Ga4PAs2Sb (Pm)

This crystal was modelled from In4PAs2Sb (Pm; itself made from In4PAs3 by substitution) by replacing In by Ga.

PBE: plane-wave DFT (VASP), gave the structure
PET-MAD-S 1.6: machine-learned potential, relaxed for itself
r2SCAN: meta-GGA DFT (VASP), at the PBE geometry
PBE+D3: plane-wave DFT (GPAW), relaxed for itself

Computing times, on virtual CPUs of a shared server
Method | k-points | One run
PBE (VASP) | 5×6×3 | not given
PBE+D3 (GPAW) | 5×6×3 | 82 s on 2 CPUs
r2SCAN (VASP) | 5×6×3 | not given
PET-MAD-S 1.6 | n/a | under 1 s on 1 CPU
One run is the wall time to compute the 8-atom cell from scratch, at fixed geometry with those k-points, plus any analysis of its bands, orbitals and charges, which differs between methods.

The formation energy's elemental references include orthorhombic P.

The crystal is monoclinic (Pm). Its primitive cell in extended XYZ format, in Å:
8
Lattice="5.7955 0 -0.0019 0 4.1036 0 -0.0028 0 8.2253" pbc="T T T"
P 1.446 0 4.045
As 1.444 0 0.056
As 4.34 2.052 2.093
Ga 0.181 0 6.1
Ga 2.872 2.052 0.11
Ga 5.774 0 2.113
Ga 2.773 2.052 4.011
Sb 4.343 2.052 6.142

At 0 K, PBE finds no imaginary vibration at the zone centre.

Property | PBE | PET-MAD-S 1.6 | r2SCAN | PBE+D3
Band gap (eV) | 0.00 | n/a | 0.36 | 0.14
Formation energy (eV/atom) | −0.285 | −0.380 | n/a | −0.299
Volume per atom (Å³) | 24.45 | 23.53 | n/a | 24.15
Bulk modulus (GPa) | 54 | 62 | n/a | n/a
Harmonic-mean electron mass (m_e) | n/a | n/a | 0.038 | n/a
Highest TO phonon at Γ (cm⁻¹) | 320 | 334 | n/a | n/a

It has no band gap in PBE. Local-orbital PBE in the program CP2K has no result, as it failed a test of convergence. The tight-binding model GFN1-xTB has no result, as it relaxes the parent to another structure.